Relaxed structures: SrCuCl4

In SrCuCl4, a fraction x of the Sr atoms was replaced by Ca. Every composition used one cell of 12 atoms with 2 of these sites, and the atoms and the lattice relaxed.

SrCuCl4 (I4/mcm), spin-polarized, relaxed in PBEsol (VASP):
{"group": "I4/mcm", "cell": {"a": 6.821, "c": 12.449}, "sites": [["Cl", "16l", 0.1687, 0.3313, 0.3736], ["Cu", "4d", 0, 0.5, 0], ["Sr", "4a", 0, 0, 0.25]]}
